Relaxed structures: CaMg2PBi

Biaxial strain was applied to CaMg2PBi in the (11-20) plane. Positive strain is tensile. Indices refer to the conventional cell of the ordered crystal (P3m1). The atoms and the rest of the lattice relaxed, so that the only stress is the imposed one.

CaMg2PBi (P3m1), relaxed in PBEsol (VASP):
{"group": "P3m1", "cell": {"a": 4.47, "c": 7.255}, "sites": [["Bi", "1b", "1/3", "2/3", 0.2354], ["Ca", "1a", 0, 0, 0.9775], ["Mg", "1b", "1/3", "2/3", 0.6492], ["Mg", "1c", "2/3", "1/3", 0.3895], ["P", "1c", "2/3", "1/3", 0.7485]]}

CaMg2PBi (P3m1), +1.2% biaxial strain in the (11-20) plane, relaxed in PBEsol (VASP):
{"group": "Cm", "cell": {"a": 7.835, "b": 4.433, "c": 7.342, "beta": 90.0}, "sites": [["Bi", "2a", 0.1663, 0.5, 0.7634], ["Ca", "2a", 0.4974, 0.5, 0.0221], ["Mg", "2a", 0.1664, 0.5, 0.3517], ["Mg", "2a", 0.3358, 0, 0.6098], ["P", "2a", 0.3341, 0, 0.2531]]}

CaMg2PBi (P3m1), +2.4% biaxial strain in the (11-20) plane, relaxed in PBEsol (VASP):
{"group": "Cm", "cell": {"a": 7.928, "b": 4.398, "c": 7.429, "beta": 90.0}, "sites": [["Bi", "2a", 0.1657, 0.5, 0.7622], ["Ca", "2a", 0.4944, 0.5, 0.0215], ["Mg", "2a", 0.1665, 0.5, 0.3524], ["Mg", "2a", 0.3381, 0, 0.6092], ["P", "2a", 0.3353, 0, 0.2547]]}

CaMg2PBi (P3m1), +3.6% biaxial strain in the (11-20) plane, relaxed in PBEsol (VASP):
{"group": "Cm", "cell": {"a": 8.021, "b": 4.364, "c": 7.516, "beta": 90.0}, "sites": [["Bi", "2a", 0.1651, 0.5, 0.7611], ["Ca", "2a", 0.4908, 0.5, 0.0206], ["Mg", "2a", 0.1669, 0.5, 0.353], ["Mg", "2a", 0.3402, 0, 0.6087], ["P", "2a", 0.3371, 0, 0.2566]]}

CaMg2PBi (P3m1), +3.6% biaxial strain in the (11-20) plane, other dimensions held, relaxed in PBEsol (VASP):
{"group": "Cm", "cell": {"a": 8.021, "b": 4.47, "c": 7.516, "beta": 90.0}, "sites": [["Bi", "2a", 0.1656, 0.5, 0.7605], ["Ca", "2a", 0.4943, 0.5, 0.0206], ["Mg", "2a", 0.1673, 0.5, 0.3525], ["Mg", "2a", 0.3372, 0, 0.6096], ["P", "2a", 0.3356, 0, 0.2568]]}
